Relaxed structures: InTe

Films of InTe with (001) faces were cut to different thicknesses. Each has the bulk's composition, and bare surfaces. The in-plane lattice was held at the bulk's, and all atoms relaxed.

The (001) surface of InTe (Fm-3m), 12.6 Å film, relaxed in PBE (Quantum ESPRESSO):
8
Lattice="4.4412 0 0 0 4.4412 0 0 0 22.4301" pbc="T T F"
Te 0 0 6.158
In 2.221 2.221 6.55
In 0 0 9.253
Te 2.221 2.221 9.584
Te 0 0 12.846
In 2.221 2.221 13.177
In 0 0 15.881
Te 2.221 2.221 16.272

The (001) surface of InTe (Fm-3m), 15.7 Å film, relaxed in PBE (Quantum ESPRESSO):
10
Lattice="4.4412 0 0 0 4.4412 0 0 0 25.5735" pbc="T T F"
Te 0 0 6.172
In 2.221 2.221 6.493
In 0 0 9.393
Te 2.221 2.221 9.535
Te 0 0 12.787
In 2.221 2.221 12.787
Te 2.221 2.221 16.039
In 0 0 16.181
In 2.221 2.221 19.08
Te 0 0 19.401

The (001) surface of InTe (Fm-3m), 18.9 Å film, relaxed in PBE (Quantum ESPRESSO):
12
Lattice="4.4412 0 0 0 4.4412 0 0 0 28.7169" pbc="T T F"
Te 0 0 6.059
In 2.221 2.221 6.42
In 0 0 9.192
Te 2.221 2.221 9.457
Te 0 0 12.686
In 2.221 2.221 12.905
In 0 0 15.812
Te 2.221 2.221 16.03
Te 0 0 19.26
In 2.221 2.221 19.525
In 0 0 22.296
Te 2.221 2.221 22.658
